Crystal record: Na2NiCl4 (Pbam)

Na2NiCl4 was derived from Na2MnCl4 (Pbam) by replacing Mn by Ni.

PBE: plane-wave DFT (VASP), gave the structure
PET-OMat-S: machine-learned potential, relaxed for itself

Computing times, on virtual CPUs of a shared server
Method | k-points | One run
PBE (VASP) | 3×2×6 | 2.6 min on 6 CPUs
PET-OMat-S | n/a | under 1 s on 1 CPU
One run is the wall time to compute the 14-atom cell from scratch, at fixed geometry with those k-points, plus any analysis of its bands, orbitals and charges, which differs between methods.

In PBE, the conduction edge lies off the points of symmetry and was only roughly located, which at times puts the electron mass 10% or more off. The spins were started parallel, and another order may lie lower.

Orthorhombic, Pbam (No. 55), with a = 6.889 Å, b = 11.833 Å, c = 3.741 Å
Na 4h (0.413, 0.1810, 1/2)
Cl 4h (0.274, 0.4568, 1/2), 4g (0.115, 0.1894, 0)
Ni 2a (0, 0, 0)

Na has 6 Cl at 2.78 to 2.97 Å; Ni has 6 Cl at 2.38 to 2.49 Å.

At 0 K, PET-OMat-S finds no imaginary vibration in a supercell of 56 atoms.

Band gap (eV): PBE gives 1.12
Formation energy (eV/atom): PBE gives −1.292, PET-OMat-S gives −1.430
Spin moment per atom (μB): PBE gives 0.29
Volume per atom (Å³): PBE gives 21.79, PET-OMat-S gives 21.65
Bulk modulus (GPa): PET-OMat-S gives 28
Harmonic-mean electron mass (m_e): PBE gives 2.618
Harmonic-mean hole mass (m_e): PBE gives 2.32

In PBE the valence edge is mainly Cl p and Ni d; the conduction edge is mainly Ni d.